Magnetic moments of Dy2Co3Ge5 (C2/c)

The starting structure is Materials Project mp-865105.

VASP relaxed the atoms and the lattice in PBE, with PBE PAW potentials (Co, Ge_d, Dy_3), a 520 eV cutoff, Gaussian smearing of 0.1 eV and 4×4×5 k-points along the computed cell's own vectors. The spins are collinear and spin–orbit coupling is left out, so no moment has an orbital part. An atom's moment is the part within a sphere round it, so the atoms' moments needn't add up to the cell's. In a test, a search of spin orders like the one below ended with antiparallel spins for three in four known antiferromagnets, and with parallel ones for seven in eight ferromagnets.

Computing times, on virtual CPUs of a shared server
Method | k-points | Work | Runs | Total CPU time
PBE (VASP) | 4×4×5 | 1 cell of 20 atoms, relaxed | 3 | 3.7 h
A total includes any relaxation, mostly from another method's geometry, and further runs for band edges, spin states, other properties or references, whose cells and meshes can differ.

The 4f electrons of Dy are frozen in the core, as in Dy³⁺, so no computed moment includes theirs. By Hund's rules the free ion has 10 μB, from spin and orbit together, and a crystal's field can lower that. The PBE formation energy is against the pure elements, each relaxed by the same method, and has no fitted corrections. In a test on known compounds, such values lay typically 0.05 eV per atom from measured enthalpies, and over 0.18 in one case of ten. It doesn't show whether the crystal is stable against other compounds.

Net spin moment of the 20-atom cell, without the 4f electrons of Dy: PBE gives 1.14 μB
Formation energy: PBE gives −0.583 eV/atom
Volume: PBE gives 16.31 Å³ per atom

In PBE the state given has parallel spins, and no gap or one of under 0.1 eV. Its spins started with sizes of 2.5 μB on Co. The crystal was first relaxed from a start with parallel spins, and one other pattern of signs was then tried at that geometry. The first state is the one given. The other had no atom with a moment of 0.1 μB or more, with a net moment of 0.00 μB for this cell, and lay 10 meV per atom of Co above it. So small a difference leaves the true order open. The relaxation kept the symmetry of the atoms and their starting spins. Any distortions of under 0.02 Å were then averaged out.

The crystal is monoclinic (C2/c). Its 20-atom cell in JSON:
{"lattice_angstrom": [[5.5305, -5.8936, 0.0177], [5.5305, 5.8936, 0.0177], [-2.8268, 0.0, 4.9942]], "species": ["Co", "Co", "Co", "Co", "Co", "Co", "Ge", "Ge", "Ge", "Ge", "Ge", "Ge", "Ge", "Ge", "Ge", "Ge", "Dy", "Dy", "Dy", "Dy"], "fractional": [[0.996, 0.004, 0.75], [0.004, 0.996, 0.25], [0.5414, 0.2614, 0.8802], [0.2614, 0.5414, 0.3802], [0.4586, 0.7386, 0.1198], [0.7386, 0.4586, 0.6198], [0.4909, 0.5091, 0.75], [0.5091, 0.4909, 0.25], [0.2285, 0.7715, 0.75], [0.7715, 0.2285, 0.25], [0.261, 0.0769, 0.6729], [0.9231, 0.739, 0.8271], [0.2152, 0.7848, 0.25], [0.7848, 0.2152, 0.75], [0.0769, 0.261, 0.1729], [0.739, 0.9231, 0.3271], [0.1278, 0.4066, 0.7675], [0.5934, 0.8722, 0.7325], [0.4066, 0.1278, 0.2675], [0.8722, 0.5934, 0.2325]]}

Spin moments in μB, without the 4f electrons of Dy, in the same order of atoms:
PBE: 0.50 0.50 0.05 0.05 0.05 0.05 0.00 0.00 0.00 0.00 0.00 0.00 0.00 0.00 0.00 0.00 0.00 0.00 0.00 0.00